Crystal record: Cu6BiSbSe8 (Amm2)

This crystal was built from Cu3SbSe4 (I-42m) by rearranging the Cu and Sb atoms into a pattern of space group Pmm2, then replacing 50% of the Sb by Bi in an ordered pattern.

How was it computed?
Structure relaxed by r2SCAN in the program VASP. Also run on that structure: the hybrid HSE06 (VASP). Relaxed separately: PBEsol (GPAW) and the machine-learned potential PET-OMAD-S.

Computing times, on virtual CPUs of a shared AMD EPYC server
Method | k-points | One run
r2SCAN (VASP) | 5×5×4 | not given
r2SCAN (GPAW) | 5×5×4 | 30 min on 8 CPUs
PBEsol (GPAW) | 5×5×4 | 3.4 min on 8 CPUs
OFR2 (VASP) | 5×5×4 | not given
HSE06 (VASP) | 6×6×4 | not given
PET-OMAD-S | n/a | under 1 s on 1 CPU
One run is the wall time to compute the 16-atom cell from scratch, at fixed geometry with those k-points, plus any analysis of its bands, orbitals and charges, which differs between methods. HSE06 (VASP) takes its exact exchange from every second k-point along each axis.

HSE06 tends to make a metal's bands too wide and its moments too large, so a GGA is often nearer to measurement. The density of states is a broadened average over interpolated bands, and can be 20% or more from the value at the Fermi level itself.

Where are the atoms?
data_Cu6BiSbSe8
_symmetry_space_group_name_H-M 'Amm2'
_symmetry_Int_Tables_number 38
_cell_length_a 8.141
_cell_length_b 8.054
_cell_length_c 11.3
_cell_angle_alpha 90
_cell_angle_beta 90
_cell_angle_gamma 90
loop_
_atom_site_label
_atom_site_fract_x
_atom_site_fract_y
_atom_site_fract_z
Cu1 0.2289 0.2495 0.2511
Cu2 0 0 0.9924
Cu3 0 0 0.4931
Bi1 0.5 0 0.0069
Sb1 0.5 0 0.5107
Se1 0.5 0.2312 0.342
Se2 0 0.2503 0.3798
Se3 0.2148 0 0.1371
Se4 0.2204 0 0.6374

What does the calculation predict?
Method | Formation energy (eV/atom) | Volume per atom (Å³) | Density of states within 0.4 eV of E_F (states/eV per atom)
r2SCAN | −0.191 | 23.15 | 0.55
HSE06 | n/a | n/a | 0.38
PBEsol | −0.116 | 22.66 | 0.54
PET-OMAD-S | −0.114 | 22.52 | n/a

It has no band gap in r2SCAN, and the states at the Fermi level are mainly Cu d and Se p. It has none in HSE06 either.

What is known of its stability?
At 0 K, PET-OMAD-S finds almost no stiffness against one strain.